Relaxed structures: In8As7Sb

A uniaxial stress strained In8As7Sb along [11-20]. Positive strain is tensile. Indices refer to the conventional cell of the ordered crystal (R3). On the cubic axes of the simpler crystal in which As and Sb aren't told apart, [11-20] is of the type <110>. The atoms and the rest of the lattice relaxed, so that the only stress is the imposed one.

In8As7Sb (R3), relaxed in MS-B86bl (VASP):
{"group": "R3", "cell": {"a": 10.72, "c": 13.056}, "sites": [["As", "3a", 0, 0, 0.8677], ["As", "9b", 0.0191, 0.2557, 0.62], ["As", "9b", 0.0901, 0.6768, 0.0463], ["In", "3a", 0, 0, 0.3426], ["In", "3a", 0, 0, 0.6652], ["In", "9b", 0.0437, 0.4312, 0.7769], ["In", "9b", 0.104, 0.7115, 0.5556], ["Sb", "3a", 0, 0, 0.1282]]}

In8As7Sb (R3), -3% uniaxial strain along [11-20], relaxed in PBEsol (VASP):
16
Lattice="5.1394 4.3422 3.0856 -0.0066 4.359 -6.1841 -5.1529 4.3576 3.0857" pbc="T T T"
In -0.986 5.811 -3.649
In 2.418 7.286 -2.605
As 1.147 4.961 -2.378
As -1.329 8.102 -2.28
In -3.418 7.278 -0.907
As 2.568 8.053 -0.094
Sb 0.006 11.354 -0.052
As -0.023 1.779 0.03
In 0.008 4.41 -0.031
In -0.03 8.572 0.02
As -2.562 5.007 0.177
In 3.537 5.777 0.963
As 1.374 4.953 2.203
As -1.261 8.1 2.341
In -2.564 5.774 2.692
In 0.953 7.253 3.468

In8As7Sb (R3), -1.5% uniaxial strain along [11-20], relaxed in PBEsol (VASP):
16
Lattice="5.2247 4.3265 3.0748 -0.0013 4.3322 -6.1553 -5.2268 4.3293 3.0745" pbc="T T T"
In -0.983 5.773 -3.637
In 2.471 7.231 -2.59
As 1.154 4.932 -2.363
As -1.355 8.056 -2.262
In -3.449 7.228 -0.902
As 2.606 8.034 -0.088
As -0.009 1.755 0.015
In 0.007 4.39 -0.014
In -0.011 8.524 0.009
Sb 0.008 11.31 -0.025
As -2.586 4.953 0.174
In 3.587 5.759 0.963
As 1.419 4.93 2.191
As -1.25 8.056 2.333
In -2.602 5.756 2.678
In 0.965 7.217 3.47

In8As7Sb (R3), +1.5% uniaxial strain along [11-20], relaxed in PBEsol (VASP):
16
Lattice="5.3855 4.2962 3.052 0.0003 4.2918 -6.0984 -5.3844 4.295 3.0517" pbc="T T T"
In -0.987 5.719 -3.613
In 2.566 7.151 -2.562
As 1.166 4.894 -2.34
As -1.427 7.988 -2.229
In -3.533 7.154 -0.886
As 2.673 8.008 -0.076
As 0.008 1.725 -0.015
In -0.007 4.363 0.012
In 0.01 8.445 -0.009
Sb -0.009 11.233 0.024
As -2.648 4.873 0.167
In 3.675 5.731 0.958
As 1.49 4.895 2.17
As -1.25 7.988 2.322
In -2.693 5.734 2.651
In 0.977 7.163 3.469

In8As7Sb (R3), +3% uniaxial strain along [11-20], relaxed in PBEsol (VASP):
16
Lattice="5.466 4.2813 3.0418 0.0004 4.2723 -6.0716 -5.463 4.2784 3.0404" pbc="T T T"
In -0.991 5.695 -3.602
In 2.612 7.113 -2.55
As 1.172 4.877 -2.331
As -1.461 7.954 -2.212
In -3.577 7.119 -0.878
As 2.709 7.993 -0.071
As 0.014 1.711 -0.029
In -0.013 4.349 0.023
In 0.02 8.405 -0.016
Sb -0.015 11.194 0.047
As -2.681 4.835 0.165
In 3.72 5.717 0.955
As 1.525 4.879 2.158
As -1.252 7.955 2.317
In -2.736 5.723 2.64
In 0.983 7.137 3.468

In8As7Sb (R3), +3% uniaxial strain along [11-20], relaxed in r2SCAN (VASP):
16
Lattice="5.5024 4.3118 3.0624 0.0008 4.3078 -6.1206 -5.4993 4.3085 3.0615" pbc="T T T"
In -1.022 5.751 -3.643
In 2.629 7.162 -2.617
As 1.142 4.936 -2.374
As -1.526 7.993 -2.198
In -3.642 7.163 -0.869
As 2.726 8.029 -0.142
As 0.012 1.785 -0.026
In -0.011 4.414 0.017
In 0.016 8.436 -0.018
Sb -0.014 11.216 0.036
As -2.698 4.896 0.211
In 3.767 5.77 0.945
As 1.573 4.932 2.146
As -1.203 7.99 2.364
In -2.749 5.773 2.684
In 1.031 7.179 3.511

In8As7Sb (R3), +3% uniaxial strain along [11-20], relaxed in MS-B86bl (VASP):
16
Lattice="5.5231 4.3278 3.0812 0.0004 4.3101 -6.1382 -5.517 4.3222 3.078" pbc="T T T"
In -1.013 5.761 -3.634
In 2.634 7.175 -2.561
As 1.158 4.929 -2.356
As -1.497 8.026 -2.209
In -3.645 7.202 -0.901
As 2.736 8.067 -0.08
As 0.013 1.722 -0.021
In -0.004 4.37 0.044
In 0.016 8.496 0.003
Sb -0.018 11.298 0.032
As -2.702 4.909 0.18
In 3.773 5.775 0.96
As 1.572 4.934 2.179
As -1.237 8.022 2.367
In -2.759 5.773 2.671
In 1.025 7.222 3.495

In8As7Sb (R3), +3% uniaxial strain along [11-20], other dimensions held, relaxed in PBEsol (VASP):
16
Lattice="5.4645 4.3116 3.063 0 4.3116 -6.1261 -5.4645 4.3116 3.063" pbc="T T T"
In -0.99 5.74 -3.626
In 2.606 7.179 -2.574
As 1.176 4.919 -2.353
As -1.464 8.019 -2.234
In -3.581 7.184 -0.893
As 2.709 8.046 -0.085
As 0.01 1.727 -0.022
In -0.01 4.372 0.014
In 0.013 8.488 -0.018
Sb -0.015 11.284 0.028
As -2.685 4.885 0.161
In 3.714 5.754 0.963
As 1.519 4.916 2.174
As -1.253 8.016 2.333
In -2.733 5.758 2.647
In 0.983 7.194 3.484
